Crystal record: MnFeIr2Co2Pb2 (P-4m2)

This crystal was modelled from MnFeIr2Co2Ga2 (P-4m2) by replacing Ga by Pb.

How was it computed?
The geometry is from r2SCAN (VASP, 500 eV cutoff) under symmetry constraints. Values from PBEsol (VASP), the machine-learned potential PET-OMat-S and BEEF-vdW (VASP) follow a separate relaxation.

Computing times, on virtual CPUs of a shared Intel Xeon server
Method | k-points | One run
r2SCAN (VASP) | 10×10×7 | not given
r2SCAN (GPAW) | 10×10×7 | 9.5 min on 8 CPUs
PBEsol (VASP) | 10×10×7 | not given
BEEF-vdW (VASP) | 10×10×7 | not given
PET-OMat-S | n/a | under 1 s on 1 CPU
PBEsol+DMFT (w2dynamics) | 10×10×6 | not given
One run is the wall time to compute the 8-atom cell from scratch, at fixed geometry with those k-points, plus any analysis of its bands, orbitals and charges, which differs between methods. DMFT's k-points and times are for primitive cells, which can have fewer atoms, and one run covers its bands and all the iterations of its loop.

The formation energy's elemental references include antiferromagnetic fcc Mn. BEEF-vdW is a GGA with nonlocal correlation for dispersion forces, fitted with surface chemistry in mind. The density of states is a broadened average over interpolated bands, and can be 20% or more from the value at the Fermi level itself. The spins were started parallel, and another order may lie lower. A review of the runs doubts the density of states from BEEF-vdW (VASP), as the average over energy may be far from the value at the Fermi level itself, and can even change the other way.

Where are the atoms?
{"space_group": "P-4m2 (No. 115)", "abc_angstrom": [4.443, 4.443, 6.292], "angles": [90, 90, 90], "sites": [["Mn", "1a", 0, 0, 0], ["Fe", "1c", 0.5, 0.5, 0.5], ["Co", "2g", 0, 0.5, 0.2579], ["Pb", "1b", 0.5, 0.5, 0], ["Pb", "1d", 0, 0, 0.5], ["Ir", "2g", 0.5, 0, 0.2562]]}

What is known of its stability?
At 0 K, PET-OMat-S finds no imaginary vibration in a supercell of 64 atoms. In r2SCAN it is unstable against its elements.

What does the calculation predict?
Property | r2SCAN | PBEsol | PET-OMat-S | BEEF-vdW
Formation energy (eV/atom) | 0.126 | 0.332 | 0.293 | 0.278
Spin moment per atom (μB) | 1.38 | 1.33 | n/a | 1.37
Volume per atom (Å³) | 15.53 | 15.01 | 15.69 | 15.98
Bulk modulus (GPa) | n/a | n/a | 146 | n/a
Density of states at E_F (states/eV per atom) | 0.21 | 0.96 | n/a | 0.55

It has no band gap in r2SCAN. Dynamical mean-field theory (PBEsol+DMFT in w2dynamics; U = 7.3 eV and J = 0.88 eV on Co d; U = 6.6 eV and J = 0.82 eV on Fe d; U = 6 eV and J = 0.76 eV on Mn d) describes the paramagnet at 600 K. Such results depend on U and J. The paramagnet is a metal whose carriers scatter off the localised d electrons of Mn, so no mass enhancement is given. It has unscreened d moments of up to 3.9 μB.